Relaxed structures: MgZn3SSe3

In MgZn3SSe3, every Mg atom was replaced by Be, Ca or Cd. Each began in the structure of MgZn3SSe3, and the atoms and the lattice relaxed within its symmetry.

MgZn3SSe3 (P3m1), relaxed in r2SCAN+D4 (our DFT code):
{"group": "P3m1", "cell": {"a": 3.981, "c": 13.132}, "sites": [["Mg", "1a", 0, 0, 0.753], ["S", "1c", "2/3", "1/3", 0.191], ["Se", "1a", 0, 0, 0.4296], ["Se", "1a", 0, 0, 0.9486], ["Se", "1c", "2/3", "1/3", 0.6786], ["Zn", "1a", 0, 0, 0.2428], ["Zn", "1c", "2/3", "1/3", 0.0137], ["Zn", "1c", "2/3", "1/3", 0.4927]]}

MgZn3SSe3 (P3m1), relaxed in SCAN+rVV10 (VASP):
{"group": "P3m1", "cell": {"a": 3.969, "c": 13.116}, "sites": [["Mg", "1a", 0, 0, 0.7531], ["S", "1c", "2/3", "1/3", 0.191], ["Se", "1a", 0, 0, 0.4295], ["Se", "1a", 0, 0, 0.9486], ["Se", "1c", "2/3", "1/3", 0.6784], ["Zn", "1a", 0, 0, 0.2429], ["Zn", "1c", "2/3", "1/3", 0.0139], ["Zn", "1c", "2/3", "1/3", 0.4926]]}

MgZn3SSe3 (P3m1), relaxed in optB88-vdW (CP2K):
{"group": "P3m1", "cell": {"a": 4.055, "c": 13.328}, "sites": [["Mg", "1a", 0, 0, 0.7521], ["S", "1c", "2/3", "1/3", 0.1911], ["Se", "1a", 0, 0, 0.43], ["Se", "1a", 0, 0, 0.9483], ["Se", "1c", "2/3", "1/3", 0.6798], ["Zn", "1a", 0, 0, 0.2422], ["Zn", "1c", "2/3", "1/3", 0.0135], ["Zn", "1c", "2/3", "1/3", 0.493]]}

BeZn3SSe3 (P3m1), relaxed in PBEsol (our DFT code):
{"group": "P3m1", "cell": {"a": 3.837, "c": 12.668}, "sites": [["Be", "1a", 0, 0, 0.7524], ["S", "1c", "2/3", "1/3", 0.1834], ["Se", "1a", 0, 0, 0.4349], ["Se", "1a", 0, 0, 0.9281], ["Se", "1c", "2/3", "1/3", 0.6997], ["Zn", "1a", 0, 0, 0.2426], ["Zn", "1c", "2/3", "1/3", 0.0012], ["Zn", "1c", "2/3", "1/3", 0.5077]]}

BeZn3SSe3 (P3m1), relaxed in r2SCAN+D4 (our DFT code):
{"group": "P3m1", "cell": {"a": 3.846, "c": 12.706}, "sites": [["Be", "1a", 0, 0, 0.7528], ["S", "1c", "2/3", "1/3", 0.1834], ["Se", "1a", 0, 0, 0.4348], ["Se", "1a", 0, 0, 0.9283], ["Se", "1c", "2/3", "1/3", 0.6993], ["Zn", "1a", 0, 0, 0.2428], ["Zn", "1c", "2/3", "1/3", 0.0012], ["Zn", "1c", "2/3", "1/3", 0.5074]]}

BeZn3SSe3 (P3m1), relaxed in SCAN+rVV10 (VASP):
{"group": "P3m1", "cell": {"a": 3.837, "c": 12.685}, "sites": [["Be", "1a", 0, 0, 0.7526], ["S", "1c", "2/3", "1/3", 0.1836], ["Se", "1a", 0, 0, 0.4346], ["Se", "1a", 0, 0, 0.9285], ["Se", "1c", "2/3", "1/3", 0.6991], ["Zn", "1a", 0, 0, 0.2427], ["Zn", "1c", "2/3", "1/3", 0.0017], ["Zn", "1c", "2/3", "1/3", 0.5072]]}

CaZn3SSe3 (P3m1), unstable to distortion according to a learned potential, relaxed in PBEsol (our DFT code):
{"group": "P3m1", "cell": {"a": 4.017, "c": 13.724}, "sites": [["Ca", "1a", 0, 0, 0.7571], ["S", "1c", "2/3", "1/3", 0.1964], ["Se", "1a", 0, 0, 0.4226], ["Se", "1a", 0, 0, 0.9653], ["Se", "1c", "2/3", "1/3", 0.657], ["Zn", "1a", 0, 0, 0.2441], ["Zn", "1c", "2/3", "1/3", 0.0274], ["Zn", "1c", "2/3", "1/3", 0.4802]]}

CaZn3SSe3 (P3m1), unstable to distortion according to a learned potential, relaxed in r2SCAN+D4 (our DFT code):
{"group": "P3m1", "cell": {"a": 4.035, "c": 13.746}, "sites": [["Ca", "1a", 0, 0, 0.7569], ["S", "1c", "2/3", "1/3", 0.1962], ["Se", "1a", 0, 0, 0.4227], ["Se", "1a", 0, 0, 0.9651], ["Se", "1c", "2/3", "1/3", 0.6573], ["Zn", "1a", 0, 0, 0.2444], ["Zn", "1c", "2/3", "1/3", 0.0273], ["Zn", "1c", "2/3", "1/3", 0.4803]]}

CaZn3SSe3 (P3m1), unstable to distortion according to a learned potential, relaxed in optB88-vdW (CP2K):
{"group": "P3m1", "cell": {"a": 4.107, "c": 13.898}, "sites": [["Ca", "1a", 0, 0, 0.7568], ["S", "1c", "2/3", "1/3", 0.1955], ["Se", "1a", 0, 0, 0.4235], ["Se", "1a", 0, 0, 0.9632], ["Se", "1c", "2/3", "1/3", 0.6604], ["Zn", "1a", 0, 0, 0.2436], ["Zn", "1c", "2/3", "1/3", 0.0253], ["Zn", "1c", "2/3", "1/3", 0.4817]]}

CdZn3SSe3 (P3m1), relaxed in r2SCAN (our DFT code):
{"group": "P3m1", "cell": {"a": 4.02, "c": 13.346}, "sites": [["Cd", "1a", 0, 0, 0.7572], ["S", "1c", "2/3", "1/3", 0.1919], ["Se", "1a", 0, 0, 0.4272], ["Se", "1a", 0, 0, 0.9545], ["Se", "1c", "2/3", "1/3", 0.6712], ["Zn", "1a", 0, 0, 0.243], ["Zn", "1c", "2/3", "1/3", 0.0169], ["Zn", "1c", "2/3", "1/3", 0.4882]]}

CdZn3SSe3 (P3m1), relaxed in PBEsol (our DFT code):
{"group": "P3m1", "cell": {"a": 3.994, "c": 13.255}, "sites": [["Cd", "1a", 0, 0, 0.7574], ["S", "1c", "2/3", "1/3", 0.192], ["Se", "1a", 0, 0, 0.4272], ["Se", "1a", 0, 0, 0.9543], ["Se", "1c", "2/3", "1/3", 0.6715], ["Zn", "1a", 0, 0, 0.2426], ["Zn", "1c", "2/3", "1/3", 0.0167], ["Zn", "1c", "2/3", "1/3", 0.4882]]}

CdZn3SSe3 (P3m1), relaxed in r2SCAN+D4 (our DFT code):
{"group": "P3m1", "cell": {"a": 4.003, "c": 13.306}, "sites": [["Cd", "1a", 0, 0, 0.7575], ["S", "1c", "2/3", "1/3", 0.192], ["Se", "1a", 0, 0, 0.427], ["Se", "1a", 0, 0, 0.9545], ["Se", "1c", "2/3", "1/3", 0.671], ["Zn", "1a", 0, 0, 0.2429], ["Zn", "1c", "2/3", "1/3", 0.0171], ["Zn", "1c", "2/3", "1/3", 0.4881]]}

CdZn3SSe3 (P3m1), relaxed in SCAN+rVV10 (VASP):
{"group": "P3m1", "cell": {"a": 3.991, "c": 13.293}, "sites": [["Cd", "1a", 0, 0, 0.7581], ["S", "1c", "2/3", "1/3", 0.1918], ["Se", "1a", 0, 0, 0.4269], ["Se", "1a", 0, 0, 0.9548], ["Se", "1c", "2/3", "1/3", 0.6706], ["Zn", "1a", 0, 0, 0.243], ["Zn", "1c", "2/3", "1/3", 0.017], ["Zn", "1c", "2/3", "1/3", 0.4878]]}

CdZn3SSe3 (P3m1), held on the lattice of MgZn3SSe3, relaxed in r2SCAN (our DFT code):
{"group": "P3m1", "cell": {"a": 3.996, "c": 13.174}, "sites": [["Cd", "1a", 0, 0, 0.7573], ["S", "1c", "2/3", "1/3", 0.1924], ["Se", "1a", 0, 0, 0.4274], ["Se", "1a", 0, 0, 0.955], ["Se", "1c", "2/3", "1/3", 0.6712], ["Zn", "1a", 0, 0, 0.2425], ["Zn", "1c", "2/3", "1/3", 0.0167], ["Zn", "1c", "2/3", "1/3", 0.4876]]}

CdZn3SSe3 (P3m1), held on the lattice of MgZn3SSe3, relaxed in PBEsol (our DFT code):
{"group": "P3m1", "cell": {"a": 3.972, "c": 13.131}, "sites": [["Cd", "1a", 0, 0, 0.7576], ["S", "1c", "2/3", "1/3", 0.1924], ["Se", "1a", 0, 0, 0.4272], ["Se", "1a", 0, 0, 0.9546], ["Se", "1c", "2/3", "1/3", 0.6714], ["Zn", "1a", 0, 0, 0.2422], ["Zn", "1c", "2/3", "1/3", 0.0167], ["Zn", "1c", "2/3", "1/3", 0.4878]]}

CdZn3SSe3 (P3m1), held on the lattice of MgZn3SSe3, relaxed in r2SCAN+D4 (our DFT code):
{"group": "P3m1", "cell": {"a": 3.981, "c": 13.132}, "sites": [["Cd", "1a", 0, 0, 0.7575], ["S", "1c", "2/3", "1/3", 0.1926], ["Se", "1a", 0, 0, 0.4272], ["Se", "1a", 0, 0, 0.9551], ["Se", "1c", "2/3", "1/3", 0.671], ["Zn", "1a", 0, 0, 0.2423], ["Zn", "1c", "2/3", "1/3", 0.0168], ["Zn", "1c", "2/3", "1/3", 0.4874]]}

CdZn3SSe3 (P3m1), held on the lattice of MgZn3SSe3, relaxed in SCAN+rVV10 (VASP):
{"group": "P3m1", "cell": {"a": 3.969, "c": 13.115}, "sites": [["Cd", "1a", 0, 0, 0.7579], ["S", "1c", "2/3", "1/3", 0.1924], ["Se", "1a", 0, 0, 0.4271], ["Se", "1a", 0, 0, 0.9552], ["Se", "1c", "2/3", "1/3", 0.6706], ["Zn", "1a", 0, 0, 0.2426], ["Zn", "1c", "2/3", "1/3", 0.0168], ["Zn", "1c", "2/3", "1/3", 0.4874]]}
